Relaxed structures: SrCuTaS4

One point defect at a time was put into SrCuTaS4: S vacancy (site 2 of 3); Cu-on-Ta antisite. The perfect cell has 28 atoms. Its lattice was held, and the atoms relaxed.

SrCuTaS4 (P21/m), relaxed in PBEsol:
{"group": "P2_1/m", "cell": {"a": 5.614, "b": 8.341, "c": 7.591, "beta": 99.44}, "sites": [["Cu", "2e", 0.2898, 0.75, 0.7102], ["S", "2e", 0.3996, 0.25, 0.045], ["S", "2e", 0.4828, 0.75, 0.467], ["S", "4f", 0.0402, 0.5369, 0.7365], ["Sr", "2e", 0.1583, 0.75, 0.1192], ["Ta", "2e", 0.2196, 0.25, 0.293]]}

A neutral S vacancy (site 2 of 3) in SrCuTaS4 (P21/m), 28-atom cell, relaxed in PBEsol:
27
Lattice="4.3664 0 7.4898 -5.614 8.3409 -0.0017 -5.614 -8.3409 -0.0017" pbc="T T T"
S -3.462 1.873 0.34
S -9.076 2.298 0.339
Sr -4.961 -2.085 0.751
Sr -4.801 6.256 0.916
S -0.485 0.35 1.948
S -6.099 3.821 1.946
S -6.298 -4.428 1.995
S -6.298 0.257 1.995
Ta -4.782 -6.137 2.192
Ta -4.782 1.966 2.192
Cu -2.017 2.044 2.162
Cu -7.631 2.126 2.16
S -3.386 -2.085 3.153
S -3.432 6.256 3.526
S -3.406 -6.186 3.987
S -3.406 2.015 3.987
Ta -2.157 -2.085 4.989
Cu 0.762 -2.085 5.307
Ta -2.035 6.256 5.327
Cu -4.649 -2.085 5.49
S -0.854 -3.826 5.68
S -6.146 -0.37 5.651
S -0.854 -0.345 5.68
S -0.532 4.541 5.652
Sr -2.018 -6.372 6.581
Sr -2.018 2.201 6.581
S 2.196 -2.085 7.13

A neutral Cu-on-Ta antisite in SrCuTaS4 (P21/m), 28-atom cell, relaxed in PBEsol:
28
Lattice="4.3664 0 7.4898 -5.614 8.3409 -0.0017 -5.614 -8.3409 -0.0017" pbc="T T T"
S -3.446 1.88 0.312
S -9.06 2.29 0.31
Sr -4.976 -2.085 0.784
Sr -4.761 6.256 0.864
S -6.287 -4.505 1.981
S -6.287 0.334 1.981
S -0.447 0.287 2.009
S -6.061 3.884 2.008
Cu -1.992 1.953 2.142
Cu -7.606 2.217 2.141
Ta -4.758 -6.188 2.18
Ta -4.758 2.017 2.18
S -3.595 -2.085 3.518
S -3.477 6.256 3.528
S -3.37 -6.112 3.967
S -3.37 1.942 3.967
Cu -2.137 -2.085 5.08
Cu 0.729 -2.085 5.298
Ta -2.099 6.256 5.331
Cu -4.837 -2.085 5.366
S -6.286 -0.31 5.559
S -0.672 4.481 5.561
S -0.719 -3.702 5.696
S -0.719 -0.468 5.696
Sr -2.005 -6.12 6.57
Sr -2.005 1.949 6.57
S -3.312 -2.085 7.008
S 2.251 -2.085 7.202
